Relaxed structures: TiAl

The crystal structure of TiAl was changed from CuPt type to CsCl type, P-6m2 or P4/mmm. The composition was held, and the atoms and the lattice relaxed within each structure's symmetry.

TiAl (R-3m), unstable to distortion according to a learned potential, relaxed in PBE (Quantum ESPRESSO):
{"group": "R-3m", "cell": {"a": 2.884, "c": 14.001}, "sites": [["Al", "3b", 0, 0, 0.5], ["Ti", "3a", 0, 0, 0]]}

TiAl (R-3m), unstable to distortion according to a learned potential, relaxed in AM05 (ABINIT):
{"group": "R-3m", "cell": {"a": 2.851, "c": 13.927}, "sites": [["Al", "3b", 0, 0, 0.5], ["Ti", "3a", 0, 0, 0]]}

TiAl (R-3m), unstable to distortion according to a learned potential, relaxed in SCAN (VASP):
{"group": "R-3m", "cell": {"a": 2.881, "c": 13.844}, "sites": [["Al", "3b", 0, 0, 0.5], ["Ti", "3a", 0, 0, 0]]}

TiAl (R-3m), unstable to distortion according to a learned potential, relaxed in LDA (CP2K):
{"group": "R-3m", "cell": {"a": 2.813, "c": 13.775}, "sites": [["Al", "3b", 0, 0, 0.5], ["Ti", "3a", 0, 0, 0]]}

TiAl (Pm-3m), unstable to distortion according to a learned potential, relaxed in PBE (Quantum ESPRESSO):
{"group": "Pm-3m", "cell": {"a": 3.186}, "sites": [["Al", "1b", 0.5, 0.5, 0.5], ["Ti", "1a", 0, 0, 0]]}

TiAl (Pm-3m), unstable to distortion according to a learned potential, relaxed in SCAN (VASP):
{"group": "Pm-3m", "cell": {"a": 3.166}, "sites": [["Al", "1b", 0.5, 0.5, 0.5], ["Ti", "1a", 0, 0, 0]]}

TiAl (P-6m2), spin-polarized, relaxed in PBE (Quantum ESPRESSO):
{"group": "P-6m2", "cell": {"a": 2.886, "c": 4.635}, "sites": [["Al", "1b", 0, 0, 0.5], ["Ti", "1e", "2/3", "1/3", 0]]}

TiAl (P-6m2), spin-polarized, relaxed in AM05 (ABINIT):
{"group": "P-6m2", "cell": {"a": 2.851, "c": 4.621}, "sites": [["Al", "1b", 0, 0, 0.5], ["Ti", "1e", "2/3", "1/3", 0]]}

TiAl (P-6m2), spin-polarized, relaxed in SCAN (VASP):
{"group": "P-6m2", "cell": {"a": 2.888, "c": 4.579}, "sites": [["Al", "1b", 0, 0, 0.5], ["Ti", "1e", "2/3", "1/3", 0]]}

TiAl (P-6m2), spin-polarized, relaxed in LDA (CP2K):
{"group": "P-6m2", "cell": {"a": 2.81, "c": 4.578}, "sites": [["Al", "1b", 0, 0, 0.5], ["Ti", "1e", "2/3", "1/3", 0]]}

TiAl (P4/mmm), relaxed in AM05 (ABINIT):
{"group": "P4/mmm", "cell": {"a": 2.797, "c": 4.042}, "sites": [["Al", "1a", 0, 0, 0], ["Ti", "1d", 0.5, 0.5, 0.5]]}
